Crystal record: BaAuZn2Sn (I4mm)

BaAuZn2Sn was built from SrAuZn2Sn (I4mm) by replacing Sr by Ba.

The geometry is from r2SCAN (our DFT code, 500 eV cutoff) under symmetry constraints. Values from PBEsol (our DFT code) follow a separate relaxation.

Computing times, on virtual CPUs of a shared AMD EPYC server
Method | k-points | One run
r2SCAN (our DFT code) | 9×9×9 | 88 s on 1 CPU
PBEsol (our DFT code) | 9×9×9 | 46 s on 1 CPU
MGGAC (VASP) | 9×9×9 | not given
LAK (VASP) | 9×9×9 | not given
HSE06 (our DFT code) | 7×7×7 | 73 s on 4 CPUs
One run is the wall time to compute the 5-atom cell from scratch, at fixed geometry with those k-points, plus any analysis of its bands, orbitals and charges, which differs between methods.

The plasma energy is the unscreened one, from the bands' slopes on the Fermi surface, which was sampled on a fine grid of its own, and not on the k-mesh. It is not the plasmon's energy, which is shifted by transitions between bands. Among metals that have been measured, Drude fits to optical data mostly come within 10% of such values for simple and noble metals. They are up to about 40% lower for transition metals and their compounds, and lower still for strongly correlated ones. The mean over directions is a root mean square. Spin-orbit coupling can matter with Au: in tests on metals with 5d elements, it lowered the plasma energy by 5% typically and 17% at most. The product ρλ of resistivity and mean free path follows from the Fermi surface alone, which was sampled on a fine grid of its own, and not on the k-mesh. It assumes one mean free path λ for all electrons, and gives neither ρ nor λ by itself. The smaller it is, the less resistivity a thin film's or wire's surfaces add. As a guide to real films it is rough: among metals that have been measured, fits to resistivity against thickness match it for some, and are larger for most, at times tenfold. The mean over directions is a harmonic one. Spin-orbit coupling can matter with Au: in tests on W and Pt, it raised ρλ by 10 to 25%.

The crystal is tetragonal (I4mm). Its primitive cell in POSCAR format:
BaAuZn2Sn
1.0
-4.6317 0 0
0 4.6317 0
2.3158 -2.3158 -5.6211
Zn Ba Sn Au
2 1 1 1
Direct
0.7406 0.2406 0.4812
0.2406 0.7406 0.4812
0.9967 0.9967 0.9935
0.3731 0.3731 0.7462
0.6261 0.6261 0.2523

Property | r2SCAN | PBEsol
Formation energy (eV/atom) | −0.504 | −0.465
Volume per atom (Å³) | 24.12 | 23.34
Drude plasma energy (mean over directions), in eV | 4.87 | 4.92
Resistivity times mean free path, ρλ (mean over directions), in 10⁻¹⁶ Ω m² | 16.6 | 15.7

It has no band gap in r2SCAN. It has none in HSE06 either.

At 0 K, PBEsol in the program VASP finds no imaginary vibration at the zone centre.